WPd3 (P4/mmm)

This crystal was derived from CrNi3 (P4/mmm) by replacing Cr by W, then replacing Ni by Pd.

How was it computed?
The geometry is from r2SCAN (VASP, 500 eV cutoff) under symmetry constraints. Single-point runs followed with the hybrid HSE06 (VASP) and PBEsol+SOC (VASP). Values from PBEsol (VASP) follow a separate relaxation.

Computing times, on virtual CPUs of a shared Intel Xeon server
Method | k-points | One run
r2SCAN (VASP) | 15×15×6 | not given
r2SCAN (GPAW) | 15×15×6 | 4 min on 8 CPUs
PBEsol (VASP) | 15×15×6 | not given
PBEsol+SOC (VASP) | 15×15×6 | not given
TPSS (VASP) | 15×15×6 | not given
HSE06 (VASP) | 12×12×6 | not given
RPA@r2SCAN (VASP) | n/a | not given
One run is the wall time to compute the 4-atom cell from scratch, at fixed geometry with those k-points, plus any analysis of its bands, orbitals and charges, which differs between methods. HSE06 (VASP) takes its exact exchange from every second k-point along each axis. The RPA's time for a cell covers about twenty starts of its program, on the primitive cell and several k-meshes, which count as one run.

The Fermi velocity is from interpolated bands, which at times puts it 10 to 20% too low. HSE06 tends to make a metal's bands too wide and its moments too large, so a GGA is often nearer to measurement. The density of states is a broadened average over interpolated bands, and can be 20% or more from the value at the Fermi level itself.

Where are the atoms?
The crystal is tetragonal, P4/mmm (No. 123), with a = 2.764 Å, c = 7.898 Å. Its sites are W 1a (0, 0, 0); Pd 1b (0, 0, 1/2), 2h (1/2, 1/2, 0.242).

What does the calculation predict?
Method | Formation energy (eV/atom) | Volume per atom (Å³) | Density of states at E_F (states/eV per atom) | Mean Fermi velocity (10⁵ m/s)
r2SCAN | −0.043 | 15.08 | 0.73 | 4.9
HSE06 | n/a | n/a | 0.52 | 6.7
PBEsol | −0.085 | 14.72 | 0.78 | 4.7
PBEsol+SOC | n/a | n/a | 0.80 | n/a

It has no band gap in r2SCAN, and the states at the Fermi level are mainly Pd d and W d. It has none in HSE06 either. The force field EAM has no result, as it relaxes the parent to another structure.

What is known of its stability?
At 0 K, the machine-learned potential MACE-MPA-0 finds no imaginary vibration in a supercell of 64 atoms. The RPA's numerical error is about 5 meV per atom in a crystal with a clear gap and 15 in one without, or at times three times that, so it doesn't resolve smaller differences. In RPA@r2SCAN (VASP), at the r2SCAN geometry, this crystal's formation energy from the elements is −0.053 eV/atom.